Crystal record: Zr8C7N (Fm-3m)

This crystal was derived from HfN (Fm-3m) by replacing Hf by Zr, then replacing 87.5% of the N by C in an ordered pattern.

We optimised the atoms and lattice with plane-wave PBE in VASP, keeping the symmetry. For comparison we relaxed it with the machine-learned potential PET-OMAD-S.

Computing times, on virtual CPUs of a shared server
Method | k-points | One run
PBE (VASP) | 6×6×6 | 4.7 min on 1 CPU
PET-OMAD-S | n/a | under 1 s on 1 CPU
One run is the wall time to compute the 16-atom cell from scratch, at fixed geometry with those k-points, plus any analysis of its bands, orbitals and charges, which differs between methods.

The density of states is a broadened average over interpolated bands, and can be 20% or more from the value at the Fermi level itself. The formation energy's elemental references include diamond-cubic C.

Property | PBE | PET-OMAD-S
Formation energy (eV/atom) | −1.055 | −1.097
Volume per atom (Å³) | 12.96 | 12.60
Bulk modulus (GPa) | n/a | 221
Density of states within 0.4 eV of E_F (states/eV per atom) | 0.17 | n/a

It has no band gap in PBE, and the states at the Fermi level are mainly Zr d and C p.

At 0 K, PET-OMAD-S finds no imaginary vibration at the zone centre. Its PBE energy of mixing from ZrN and ZrC in the Fm-3m structure is −25 meV/atom.

The crystal is cubic, Fm-3m (No. 225), with a = 9.395 Å. Its sites are C 4b (0, 0, 1/2), 24d (0, 1/4, 1/4); N 4a (0, 0, 0); Zr 8c (1/4, 1/4, 1/4), 24e (0, 0, 0.250).